Relaxed structures: CClF3

Hydrostatic pressure was applied to CClF3. The atoms and the lattice relaxed at each pressure.

CClF3 (Cmc21), relaxed in r2SCAN+D3(BJ)-ATM (our DFT code):
{"group": "Cmc2_1", "cell": {"a": 7.184, "b": 9.625, "c": 4.659}, "sites": [["C", "4a", 0, 0.1852, 0.0006], ["Cl", "4a", 0, 0.3622, 0.9052], ["F", "4a", 0, 0.1713, 0.2842], ["F", "8b", 0.1501, 0.1225, 0.8958]]}

CClF3 (Cmc21), relaxed in BLYP+D3(BJ) (SIESTA):
{"group": "Cmc2_1", "cell": {"a": 7.021, "b": 9.561, "c": 4.565}, "sites": [["C", "4a", 0, 0.1868, 0.0005], ["Cl", "4a", 0, 0.3678, 0.8994], ["F", "4a", 0, 0.1724, 0.2994], ["F", "8b", 0.1585, 0.1206, 0.8911]]}

CClF3 (Cmc21), at 2 GPa, relaxed in r2SCAN+D3(BJ)-ATM (our DFT code):
{"group": "Cmc2_1", "cell": {"a": 6.731, "b": 9.189, "c": 4.434}, "sites": [["C", "4a", 0, 0.183, 0.0009], ["Cl", "4a", 0, 0.367, 0.8968], ["F", "4a", 0, 0.17, 0.2991], ["F", "8b", 0.1599, 0.1166, 0.8923]]}

CClF3 (Cmc21), at 2 GPa, relaxed in BLYP+D3(BJ) (SIESTA):
{"group": "Cmc2_1", "cell": {"a": 6.688, "b": 9.251, "c": 4.427}, "sites": [["C", "4a", 0, 0.1843, 0.0008], ["Cl", "4a", 0, 0.3701, 0.8944], ["F", "4a", 0, 0.1702, 0.3086], ["F", "8b", 0.1659, 0.1155, 0.8888]]}

CClF3 (Cmc21), at 4 GPa, relaxed in r2SCAN+D3(BJ)-ATM (our DFT code):
{"group": "Cmc2_1", "cell": {"a": 6.531, "b": 8.997, "c": 4.328}, "sites": [["C", "4a", 0, 0.1821, 0.0011], ["Cl", "4a", 0, 0.369, 0.8933], ["F", "4a", 0, 0.1693, 0.3065], ["F", "8b", 0.1646, 0.114, 0.8903]]}

CClF3 (Cmc21), at 4 GPa, relaxed in BLYP+D3(BJ) (SIESTA):
{"group": "Cmc2_1", "cell": {"a": 6.519, "b": 9.073, "c": 4.342}, "sites": [["C", "4a", 0, 0.183, 0.001], ["Cl", "4a", 0, 0.3713, 0.8908], ["F", "4a", 0, 0.1693, 0.3145], ["F", "8b", 0.1699, 0.1125, 0.8875]]}

CClF3 (Cmc21), at 6 GPa, relaxed in HSE06+D3 (VASP):
{"group": "Cmc2_1", "cell": {"a": 6.456, "b": 8.865, "c": 4.311}, "sites": [["C", "4a", 0, 0.1848, 0.0005], ["Cl", "4a", 0, 0.3712, 0.893], ["F", "4a", 0, 0.1712, 0.3076], ["F", "8b", 0.1666, 0.1145, 0.8901]]}

CClF3 (Cmc21), at 6 GPa, relaxed in rVV10 (our DFT code):
{"group": "Cmc2_1", "cell": {"a": 6.393, "b": 8.875, "c": 4.28}, "sites": [["C", "4a", 0, 0.183, 0.0011], ["Cl", "4a", 0, 0.3728, 0.8898], ["F", "4a", 0, 0.1697, 0.3147], ["F", "8b", 0.1706, 0.1121, 0.8879]]}

CClF3 (Cmc21), at 6 GPa, relaxed in r2SCAN+D3(BJ) (our DFT code):
{"group": "Cmc2_1", "cell": {"a": 6.391, "b": 8.862, "c": 4.253}, "sites": [["C", "4a", 0, 0.1816, 0.0012], ["Cl", "4a", 0, 0.3705, 0.8907], ["F", "4a", 0, 0.1689, 0.3119], ["F", "8b", 0.168, 0.1122, 0.8888]]}

CClF3 (Cmc21), at 6 GPa, relaxed in r2SCAN+D3(BJ)-ATM (our DFT code):
{"group": "Cmc2_1", "cell": {"a": 6.397, "b": 8.868, "c": 4.256}, "sites": [["C", "4a", 0, 0.1816, 0.0012], ["Cl", "4a", 0, 0.3704, 0.8909], ["F", "4a", 0, 0.1689, 0.3116], ["F", "8b", 0.1678, 0.1123, 0.8888]]}

CClF3 (Cmc21), at 6 GPa, relaxed in BLYP+D3(BJ) (SIESTA):
{"group": "Cmc2_1", "cell": {"a": 6.397, "b": 8.955, "c": 4.279}, "sites": [["C", "4a", 0, 0.1822, 0.0012], ["Cl", "4a", 0, 0.3722, 0.8888], ["F", "4a", 0, 0.1687, 0.3189], ["F", "8b", 0.1728, 0.1108, 0.8863]]}

CClF3 (Cmc21), at 8 GPa, relaxed in HSE06+D3 (VASP):
{"group": "Cmc2_1", "cell": {"a": 6.349, "b": 8.763, "c": 4.247}, "sites": [["C", "4a", 0, 0.1844, 0.0005], ["Cl", "4a", 0, 0.3723, 0.8912], ["F", "4a", 0, 0.1707, 0.3122], ["F", "8b", 0.1692, 0.1132, 0.8888]]}

CClF3 (Cmc21), at 8 GPa, relaxed in rVV10 (our DFT code):
{"group": "Cmc2_1", "cell": {"a": 6.297, "b": 8.784, "c": 4.227}, "sites": [["C", "4a", 0, 0.1826, 0.0012], ["Cl", "4a", 0, 0.3736, 0.8882], ["F", "4a", 0, 0.1693, 0.3185], ["F", "8b", 0.1729, 0.1109, 0.8868]]}

CClF3 (Cmc21), at 8 GPa, relaxed in r2SCAN+D3(BJ) (our DFT code):
{"group": "Cmc2_1", "cell": {"a": 6.29, "b": 8.764, "c": 4.198}, "sites": [["C", "4a", 0, 0.1812, 0.0013], ["Cl", "4a", 0, 0.3715, 0.889], ["F", "4a", 0, 0.1686, 0.3158], ["F", "8b", 0.1705, 0.111, 0.8876]]}

CClF3 (Cmc21), at 8 GPa, relaxed in r2SCAN+D3(BJ)-ATM (our DFT code):
{"group": "Cmc2_1", "cell": {"a": 6.296, "b": 8.77, "c": 4.201}, "sites": [["C", "4a", 0, 0.1812, 0.0013], ["Cl", "4a", 0, 0.3715, 0.8891], ["F", "4a", 0, 0.1686, 0.3156], ["F", "8b", 0.1703, 0.111, 0.8877]]}

CClF3 (Cmc21), at 8 GPa, relaxed in BLYP+D3(BJ) (SIESTA):
{"group": "Cmc2_1", "cell": {"a": 6.3, "b": 8.858, "c": 4.234}, "sites": [["C", "4a", 0, 0.1818, 0.0014], ["Cl", "4a", 0, 0.373, 0.887], ["F", "4a", 0, 0.1684, 0.3221], ["F", "8b", 0.1751, 0.1094, 0.8855]]}
